Trigonal La2RuSe from first principles

La2RuSe was modelled from La2RhSe (R-3m) by replacing Rh by Ru.

Method
Our DFT code relaxed the cell in r2SCAN, with our DFT code's soft PAW datasets, plane waves to 500 eV, Gaussian smearing of 0.1 eV. A copy was also relaxed with the hybrid HSE06 (our DFT code) and PBEsol (our DFT code).

Computing times, on virtual CPUs of a shared Intel Xeon server
Method | k-points | One run
r2SCAN (our DFT code) | 12×12×12 | 2.2 min on 1 CPU
PBEsol (our DFT code) | 12×12×12 | 61 s on 1 CPU
HSE06 (our DFT code) | 10×10×10 | 51 s on 12 CPUs
One run is the wall time to compute the 4-atom cell from scratch, at fixed geometry with those k-points, plus any analysis of its bands, orbitals and charges, which differs between methods.

A machine-learned potential finds that this structure, once disturbed, distorts and gains at least 16 meV per atom. HSE06 tends to make a metal's bands too wide and its moments too large, so a GGA is often nearer to measurement. The density of states is a broadened average over interpolated bands, and can be 20% or more from the value at the Fermi level itself.

Structure
data_La2RuSe
_symmetry_space_group_name_H-M 'R-3m'
_symmetry_Int_Tables_number 166
_cell_length_a 4.225
_cell_length_b 4.225
_cell_length_c 21.515
_cell_angle_alpha 90
_cell_angle_beta 90
_cell_angle_gamma 120
loop_
_atom_site_label
_atom_site_fract_x
_atom_site_fract_y
_atom_site_fract_z
Se1 0 0 0.5
Ru1 0 0 0
La1 0 0 0.2597

Properties
Property | r2SCAN | HSE06 | PBEsol
Formation energy (eV/atom) | −1.106 | −1.078 | −0.889
Volume per atom (Å³) | 27.71 | 27.47 | 26.56
Bulk modulus (GPa) | n/a | n/a | 72
Density of states at E_F (states/eV per atom) | 0.46 | 0.28 | 0.47
Shear modulus (GPa) | n/a | n/a | 27
Debye temperature from elasticity (K) | n/a | n/a | 216

It has no band gap in r2SCAN. It has none in HSE06 either. Local-orbital PBEsol in the program CP2K disagrees on the density of states at E_F, giving 0.70 states/eV per atom. r2SCAN+SOC in our DFT code has no result, as its electronic state failed the program's own checks.

Stability
At 0 K, PBEsol finds it unstable, with imaginary vibration at the zone centre (down to 92i cm⁻¹).